Relaxed structures: TiMoAlC

Hydrostatic pressure was applied to TiMoAlC. The atoms and the lattice relaxed at each pressure.

TiMoAlC (P-3m1), at 2 GPa, relaxed in PBEsol:
{"group": "P-3m1", "cell": {"a": 3.008, "c": 13.402}, "sites": [["Al", "2d", "1/3", "2/3", 0.2468], ["C", "1a", 0, 0, 0], ["C", "1b", 0, 0, 0.5], ["Mo", "2d", "1/3", "2/3", 0.9122], ["Ti", "2d", "1/3", "2/3", 0.5856]]}

TiMoAlC (P-3m1), at 4 GPa, relaxed in PBEsol:
{"group": "P-3m1", "cell": {"a": 2.996, "c": 13.362}, "sites": [["Al", "2d", "1/3", "2/3", 0.2472], ["C", "1a", 0, 0, 0], ["C", "1b", 0, 0, 0.5], ["Mo", "2d", "1/3", "2/3", 0.9116], ["Ti", "2d", "1/3", "2/3", 0.5858]]}

TiMoAlC (P-3m1), at 6 GPa, relaxed in PBEsol:
{"group": "P-3m1", "cell": {"a": 2.984, "c": 13.324}, "sites": [["Al", "2d", "1/3", "2/3", 0.2476], ["C", "1a", 0, 0, 0], ["C", "1b", 0, 0, 0.5], ["Mo", "2d", "1/3", "2/3", 0.9111], ["Ti", "2d", "1/3", "2/3", 0.5861]]}
